Computed properties of AgAu2Ge (Cmcm)

This crystal was built from Cu3Ge (P63/mmc) by replacing Cu by Ag, then replacing 66.7% of the Ag by Au in an ordered pattern.

Structure relaxed by PBEsol in the program VASP.

Computing times, on virtual CPUs of a shared Intel Xeon server
Method | k-points | One run
PBEsol (VASP) | 8×8×9 | not given
r2SCAN (GPAW) | 8×8×9 | 4.2 min on 8 CPUs
r2SCAN-L (VASP) | 8×8×9 | not given
One run is the wall time to compute the 8-atom cell from scratch, at fixed geometry with those k-points, plus any analysis of its bands, orbitals and charges, which differs between methods.

The density of states is a broadened average over interpolated bands, and can be 20% or more from the value at the Fermi level itself.

Property | PBEsol
Formation energy (eV/atom) | 0.026
Volume per atom (Å³) | 17.13
Density of states within 0.4 eV of E_F (states/eV per atom) | 0.31

It has no band gap in PBEsol. The machine-learned potential PET-MAD-S 1.6 has no result, as it relaxes the crystal to another structure.

In PBEsol it is unstable against its elements.

Orthorhombic, Cmcm (No. 63), with a = 5.788 Å, b = 9.820 Å, c = 4.822 Å
Au 8g (0.250, 0.406, 1/4)
Ag 4c (0, 0.155, 1/4)
Ge 4c (0, 0.657, 1/4)